Orthorhombic MnFeNi4 from first principles

This crystal was built from RuFeIr4 (Pmmm) by replacing Ir by Ni, then replacing Ru by Mn.

Method
We optimised the atoms and lattice with plane-wave PBEsol in VASP, keeping the symmetry. We then ran r2SCAN (VASP) on the result. For comparison we relaxed it with the machine-learned potential MACE-MPA-0.

Computing times, on virtual CPUs of a shared Intel Xeon server
Method | k-points | One run
PBEsol (VASP) | 14×10×5 | not given
r2SCAN (VASP) | 14×10×5 | not given
MACE-MPA-0 | n/a | under 1 s on 1 CPU
PBEsol+DMFT (w2dynamics) | 16×12×6 | 12 min on 16 CPUs
One run is the wall time to compute the 6-atom cell from scratch, at fixed geometry with those k-points, plus any analysis of its bands, orbitals and charges, which differs between methods. DMFT's k-points and times are for primitive cells, which can have fewer atoms, and one run covers its bands and all the iterations of its loop.

The formation energy's elemental references include antiferromagnetic fcc Mn. The density of states is a broadened average over interpolated bands, and can be 20% or more from the value at the Fermi level itself. Bulk MnFeNi4 was computed with parallel spins. At its relaxed geometry under PBEsol, one antiparallel start ends about 20 meV per magnetic atom higher, and no other order was tried.

Structure
The crystal is orthorhombic (Pmmm). Its primitive cell in extended XYZ format, in Å:
6
Lattice="2.4645 0 0 0 3.4544 0 0 0 7.4452" pbc="T T T"
Fe 0 0 0
Mn 1.232 1.727 3.723
Ni 0 0 2.493
Ni 0 0 4.952
Ni 1.232 1.727 1.246
Ni 1.232 1.727 6.199

Properties
Property | PBEsol | MACE-MPA-0 | r2SCAN
Formation energy (eV/atom) | −0.024 | −0.041 | n/a
Spin moment per atom (μB) | 0.96 | n/a | 1.44
Volume per atom (Å³) | 10.56 | 11.47 | n/a
Bulk modulus (GPa) | n/a | 160 | n/a
Density of states at E_F (states/eV per atom) | 1.29 | n/a | 0.77

It has no band gap in PBEsol, and the states at the Fermi level are mainly Ni d and Mn d. Dynamical mean-field theory (PBEsol+DMFT in w2dynamics; U = 6.6 eV and J = 0.82 eV on Fe d; U = 6 eV and J = 0.76 eV on Mn d; U = 8.5 eV and J = 0.93 eV on Ni d) describes the paramagnet at 600 K. Such results depend on U and J. The paramagnet is a bad metal, in which d electrons of Fe and Mn scatter too strongly to form quasiparticles, so it has no mass enhancement. It has unscreened d moments of up to 2.8 μB.

Stability
At 0 K, MACE-MPA-0 finds no imaginary vibration in a supercell of 48 atoms.